Cu2MgGeS2Te2 (Fmm2)

This crystal was built from Cu2CdGeS2Te2 (Fmm2) by replacing Cd by Mg.

How was it computed?
The geometry is from r2SCAN (our DFT code, 500 eV cutoff) under symmetry constraints. Single-point runs followed with G0W0@HSE06 (VASP). Values from PBEsol (our DFT code) follow a separate relaxation.

Computing times, on virtual CPUs of a shared AMD EPYC server
Method | k-points | One run
r2SCAN (our DFT code) | 8×8×8 | 3.6 min on 1 CPU
PBEsol (our DFT code) | 8×8×8 | 2.1 min on 1 CPU
r2SCAN (our DFT code, second run) | 8×8×8 | 3.4 min on 4 CPUs
TASK (VASP) | 8×8×8 | not given
HISS (our DFT code) | 3×3×3 | 79 s on 1 CPU
HSE06 (our DFT code) | 3×3×3 | 81 s on 1 CPU
G0W0@HSE06 (VASP) | 2×2×2 | not given
evGW0@r2SCAN (VASP) | 2×2×2 | not given
One run is the wall time to compute the 8-atom cell from scratch, at fixed geometry with those k-points, plus any analysis of its bands, orbitals and charges, which differs between methods. Semilocal runs correct the energies, forces and stresses of HISS (our DFT code) and HSE06 (our DFT code) for a coarse k-mesh, and a single run's time leaves them out.

The G0W0@HSE06 gap is rough, as its basis and k-mesh aren't fully converged. Spin-orbit coupling is left out of the properties listed below, though the crystal holds Te. The formation energy's elemental references include the S8 molecule.

Where are the atoms?
The crystal is orthorhombic (Fmm2). Its primitive cell in extended XYZ format, in Å:
8
Lattice="0 4.0984 5.5795 4.0934 0 5.5795 4.0934 4.0984 0" pbc="T T T"
S 2.255 4.098 4.502
S 5.932 4.098 4.502
Cu 2.047 2.049 5.562
Cu 6.14 6.148 11.141
Ge 4.093 4.098 3.105
Mg 4.093 4.098 8.992
Te 4.093 2.041 7.122
Te 4.093 6.156 7.122

What does the calculation predict?
Band gap (eV): r2SCAN gives 0.52, G0W0@HSE06 gives 1.18, PBEsol gives 0.23
Formation energy (eV/atom): r2SCAN gives −0.490, PBEsol gives −0.391
Volume per atom (Å³): r2SCAN gives 23.40, PBEsol gives 22.89
Highest TO phonon at Γ (cm⁻¹): r2SCAN gives 316, PBEsol gives 318

In r2SCAN the valence edge is mainly Te p and Cu d. The self-consistent evGW0@r2SCAN in the program VASP gives a band gap of 0.93 eV. The hybrid HISS in our DFT code disagrees on the band gap, giving 1.49 eV.

What is known of its stability?
At 0 K, r2SCAN finds no imaginary vibration at the zone centre.